Relaxed structures: TeSe2

In TeSe2, one Te atom in 8 was replaced by Al, Ga or Sb. All runs used one cell of 24 atoms, in which the atoms and the lattice relaxed.

Al substituting for Te in TeSe2 (C2), 1 in 8, relaxed in r2SCAN+D3(BJ):
24
Lattice="-5.9548 0 6.618 -4.5911 0 -8.1518 5.273 -8.445 0.7669" pbc="T T T"
Se -1.139 -4.607 -6.703
Se -3.101 -0.419 -5.184
Se -3.111 -4.607 -5.141
Se -1.486 -2.551 -3.01
Se -1.554 -6.798 -2.946
Te -5.102 -4.179 -2.613
Te 0.17 -8.409 -1.846
Te 0.17 -4.186 -1.846
Se -3.478 -6.889 -1.46
Se -3.446 -2.542 -1.451
Se 1.895 -6.798 -0.747
Se -7.104 -0.419 -0.042
Se -1.328 -0.375 0.083
Se -1.839 -4.638 0.697
Te -5.44 -6.234 1.042
Te -5.503 -1.98 1.273
Te -0.11 -1.98 1.653
Te -0.174 -6.234 1.884
Se -3.775 -4.638 2.229
Se -4.286 -0.375 2.843
Se -2.136 -6.889 4.386
Se -2.168 -2.542 4.376
Al -0.511 -8.335 5.539
Se -4.128 -2.551 5.935

Al substituting for Te in TeSe2 (C2), 1 in 8, relaxed in rVV10:
24
Lattice="-6.0628 0 6.6016 -4.6796 0 -8.1362 5.3712 -8.4879 0.7673" pbc="T T T"
Se -3.175 -4.631 -5.08
Se -3.153 -0.391 -5.112
Se -1.566 -6.812 -3.011
Se -1.501 -2.542 -3.045
Te -5.198 -4.226 -2.61
Te -5.198 -0.011 -2.61
Te 0.173 -4.258 -1.842
Se -3.56 -6.874 -1.43
Se -3.509 -2.517 -1.394
Se 1.912 -6.812 -0.673
Se -7.222 -4.631 -0.139
Se -7.243 -0.391 -0.107
Se -1.395 -0.376 0.117
Se -1.859 -4.63 0.659
Te -5.539 -6.336 1.029
Te -5.601 -2.058 1.221
Te -0.116 -2.058 1.696
Te -0.178 -6.336 1.888
Se -3.858 -4.63 2.258
Se -4.321 -0.376 2.8
Se -2.157 -6.874 4.347
Se -2.208 -2.517 4.311
Al -0.519 -8.365 5.527
Se -4.216 -2.542 5.962

Al substituting for Te in TeSe2 (C2), 1 in 8, relaxed in HSE06+D3(BJ):
24
Lattice="-5.8531 0 6.4135 -4.5516 0 -7.9347 5.2024 -8.1005 0.7606" pbc="T T T"
Se -3.067 -4.409 -4.972
Se -3.058 -0.364 -4.992
Se -1.545 -6.485 -2.912
Se -1.439 -2.371 -2.92
Te -5.04 -4.035 -2.554
Te 0.163 -8.081 -1.794
Te 0.163 -4.069 -1.794
Se -3.463 -6.59 -1.43
Se -3.407 -2.387 -1.362
Se 1.87 -6.485 -0.675
Se -7.013 -4.409 -0.136
Se -7.021 -0.364 -0.116
Se -1.376 -0.357 0.156
Se -1.82 -4.434 0.644
Te -5.363 -6.04 0.995
Te -5.421 -1.954 1.156
Te -0.106 -1.954 1.67
Te -0.165 -6.04 1.831
Se -3.708 -4.434 2.183
Se -4.151 -0.357 2.671
Se -2.121 -2.387 4.188
Se -2.065 -6.59 4.256
Al -5.69 -0.063 4.62
Se -4.088 -2.371 5.747

Ga substituting for Te in TeSe2 (C2), 1 in 8, relaxed in r2SCAN+D3(BJ):
24
Lattice="-5.9883 0 6.5802 -4.5887 0 -8.082 5.2885 -8.5543 0.7509" pbc="T T T"
Se -1.136 -4.691 -6.656
Se -3.103 -4.691 -5.091
Se -3.098 -0.443 -5.142
Se -1.508 -2.635 -2.999
Se -1.541 -6.898 -2.914
Te -5.114 -4.229 -2.584
Te 0.175 -8.521 -1.833
Te 0.175 -4.234 -1.833
Se -3.446 -6.917 -1.4
Se -3.447 -2.596 -1.444
Se 1.891 -6.898 -0.752
Se -7.13 -0.443 -0.025
Se -1.321 -0.393 0.066
Se -1.846 -4.708 0.704
Te -5.46 -6.318 1.034
Te -5.532 -1.997 1.292
Te -0.106 -1.997 1.623
Te -0.178 -6.318 1.88
Se -3.792 -4.708 2.21
Se -4.317 -0.393 2.848
Se -2.192 -6.917 4.315
Se -2.191 -2.596 4.359
Ga -0.525 -8.281 5.498
Se -4.13 -2.635 5.913

Ga substituting for Te in TeSe2 (C2), 1 in 8, relaxed in rVV10:
24
Lattice="-6.0833 0 6.5912 -4.6706 0 -8.1037 5.3769 -8.5518 0.7563" pbc="T T T"
Se -3.159 -4.686 -5.057
Se -3.145 -0.41 -5.094
Se -1.56 -6.873 -2.984
Se -1.515 -2.597 -3.043
Te -5.2 -4.248 -2.593
Te -5.2 -0.019 -2.593
Te 0.177 -4.282 -1.837
Se -3.516 -6.87 -1.372
Se -3.501 -2.546 -1.395
Se 1.914 -6.873 -0.69
Se -7.242 -4.686 -0.129
Se -7.256 -0.41 -0.093
Se -1.418 -0.388 0.149
Se -1.866 -4.674 0.666
Te -5.553 -6.392 1.031
Te -5.61 -2.073 1.231
Te -0.12 -2.073 1.686
Te -0.177 -6.392 1.887
Se -3.864 -4.674 2.251
Se -4.312 -0.388 2.769
Se -2.214 -6.87 4.289
Se -2.229 -2.546 4.312
Ga -0.53 -8.31 5.511
Se -4.215 -2.597 5.96

Ga substituting for Te in TeSe2 (C2), 1 in 8, relaxed in HSE06+D3(BJ):
24
Lattice="-5.891 0 6.3486 -4.5803 0 -7.8578 5.2356 -8.2445 0.7546" pbc="T T T"
Se -3.081 -0.406 -4.952
Se -3.098 -4.511 -4.918
Se -1.53 -6.618 -2.881
Se -1.492 -2.505 -2.935
Te -5.072 -4.1 -2.53
Te 0.164 -8.226 -1.776
Te 0.164 -4.112 -1.776
Se -3.435 -2.473 -1.366
Se -3.422 -6.626 -1.35
Se 1.858 -6.618 -0.671
Se -7.046 -4.511 -0.143
Se -7.062 -0.406 -0.109
Se -1.363 -0.395 0.111
Se -1.823 -4.523 0.647
Te -5.393 -6.139 0.98
Te -5.479 -1.984 1.184
Te -0.084 -1.984 1.613
Te -0.17 -6.139 1.817
Se -3.74 -4.523 2.15
Se -4.201 -0.395 2.686
Se -2.142 -6.626 4.147
Se -2.128 -2.473 4.163
Ga -0.491 -8.023 5.327
Se -4.072 -2.505 5.732

Sb substituting for Te in TeSe2 (C2), 1 in 8, relaxed in r2SCAN+D3(BJ):
24
Lattice="-6.0384 0 6.6814 -4.5904 0 -8.1748 5.3144 -8.5008 0.7467" pbc="T T T"
Se -1.151 -4.688 -6.706
Te -4.736 -1.99 -6.409
Se -3.077 -4.688 -5.183
Se -3.062 -0.422 -5.184
Se -1.533 -6.859 -2.998
Se -1.515 -2.619 -2.989
Te -5.133 -4.181 -2.604
Te 0.181 -8.454 -1.857
Te 0.181 -4.237 -1.857
Se -3.432 -6.811 -1.479
Se -3.451 -2.556 -1.455
Se 1.895 -6.859 -0.717
Se -7.205 -0.422 -0.024
Se -1.541 -0.353 0.431
Se -1.881 -4.628 0.723
Te -5.466 -6.275 1.097
Te -5.53 -1.99 1.202
Te -0.21 -6.275 1.87
Se -3.796 -4.628 2.244
Se -4.136 -0.353 2.536
Se -2.244 -6.811 4.447
Se -2.225 -2.556 4.423
Sb -5.857 -0.057 4.824
Se -4.161 -2.619 5.957

Sb substituting for Te in TeSe2 (C2), 1 in 8, relaxed in rVV10:
24
Lattice="-6.1344 0 6.6643 -4.7032 0 -8.1897 5.4188 -8.5043 0.7627" pbc="T T T"
Se -1.184 -4.666 -6.76
Te -4.855 -2.064 -6.394
Se -3.161 -4.666 -5.143
Se -3.146 -0.391 -5.146
Se -1.551 -6.826 -3.052
Se -1.542 -2.59 -3.037
Te -5.24 -4.236 -2.619
Te 0.179 -8.502 -1.857
Te 0.179 -4.282 -1.857
Se -3.513 -6.764 -1.436
Se -3.536 -2.528 -1.418
Se 1.909 -6.826 -0.662
Se -7.334 -0.391 -0.093
Se -1.626 -0.36 0.46
Se -1.891 -4.607 0.689
Te -5.574 -6.346 1.064
Te -5.625 -2.064 1.155
Te -0.203 -6.346 1.887
Se -3.886 -4.607 2.262
Se -4.15 -0.36 2.491
Se -2.263 -6.764 4.387
Se -2.241 -2.528 4.369
Sb -5.955 -0.061 4.808
Se -4.234 -2.59 5.987

Sb substituting for Te in TeSe2 (C2), 1 in 8, relaxed in HSE06+D3(BJ):
24
Lattice="-5.9858 0 6.4332 -4.5275 0 -7.8504 5.2567 -8.2717 0.7086" pbc="T T T"
Se -1.134 -4.553 -6.475
Te -4.679 -1.985 -6.114
Se -3.029 -4.553 -4.946
Se -3.007 -0.39 -4.94
Se -1.519 -6.649 -2.897
Se -1.504 -2.524 -2.907
Te -5.074 -4.106 -2.494
Te 0.182 -8.257 -1.785
Te 0.182 -4.145 -1.785
Se -3.388 -6.604 -1.373
Se -3.399 -2.468 -1.365
Se 1.884 -6.649 -0.673
Se -7.141 -0.39 -0.048
Se -1.594 -0.343 0.45
Se -1.865 -4.483 0.672
Te -5.414 -6.14 1.074
Te -5.469 -1.985 1.126
Te -0.208 -6.14 1.788
Se -3.756 -4.483 2.19
Se -4.027 -0.343 2.412
Se -2.233 -6.604 4.236
Se -2.222 -2.468 4.228
Sb -5.804 -0.08 4.648
Se -4.117 -2.524 5.77
